Relaxed structures: InGaS3

In InGaS3, every S atom was replaced by O or Se. Each began in the structure of InGaS3, and the atoms and the lattice relaxed within its symmetry.

InGaO3 (R32), relaxed in LDA (CP2K):
{"group": "R32", "cell": {"a": 5.261, "c": 13.794}, "sites": [["Ga", "6c", 0, 0, 0.3941], ["In", "6c", 0, 0, 0.1086], ["O", "9d", 0, 0.3227, 0], ["O", "9e", 0, 0.7235, 0.5]]}

InGaSe3 (R32), held on the lattice of InGaS3, relaxed in PBEsol (VASP):
{"group": "R32", "cell": {"a": 6.364, "c": 17.039}, "sites": [["Ga", "6c", 0, 0, 0.3946], ["In", "6c", 0, 0, 0.1052], ["Se", "9d", 0, 0.3169, 0], ["Se", "9e", 0, 0.7167, 0.5]]}

InGaSe3 (R32), held on the lattice of InGaS3, relaxed in LDA (CP2K):
{"group": "R32", "cell": {"a": 6.331, "c": 16.896}, "sites": [["Ga", "6c", 0, 0, 0.3943], ["In", "6c", 0, 0, 0.1055], ["Se", "9d", 0, 0.3165, 0], ["Se", "9e", 0, 0.7171, 0.5]]}
